Computed properties of AsNbSe4 (Cmmm)

This crystal was modelled from SbNbSe4 (Cmmm; itself made from VO2 by substitution) by replacing Sb by As.

Method
Structure relaxed by PBE in the program VASP. Relaxed separately: the machine-learned potential PET-MAD-S 1.6.

Computing times, on virtual CPUs of a shared Intel Xeon (Granite Rapids) server
Method | k-points | One run
PBE (VASP) | 6×6×11 | 2.8 min on 1 CPU
PET-MAD-S 1.6 | n/a | under 1 s on 1 CPU
One run is the wall time to compute the 6-atom cell from scratch, at fixed geometry with those k-points, plus any analysis of its bands, orbitals and charges, which differs between methods.

A machine-learned potential finds that this structure, once disturbed, distorts and gains at least 84 meV per atom. The density of states is a broadened average over interpolated bands, and can be 20% or more from the value at the Fermi level itself.

Structure
The crystal is orthorhombic (Cmmm). Its primitive cell in extended XYZ format, in Å:
6
Lattice="4.5552 -4.46 0 4.5552 4.46 0 0 0 3.7144" pbc="T T T"
Se 4.555 -1.871 0
Se 4.555 1.871 0
Se 7.317 0 1.857
Se 1.794 0 1.857
Nb 0 0 0
As 4.555 0 1.857

Stability
At 0 K, PET-MAD-S 1.6 finds it unstable, with imaginary vibration at the zone centre (down to 133i cm⁻¹).

Properties
Property | Method and value
Formation energy (eV/atom) | PBE gives −0.251, PET-MAD-S 1.6 gives −0.288
Volume per atom (Å³) | PBE gives 25.15, PET-MAD-S 1.6 gives 24.66
Density of states at E_F (states/eV per atom) | PBE gives 0.26

It has no band gap in PBE, and the states at the Fermi level are mainly Se p and Nb d.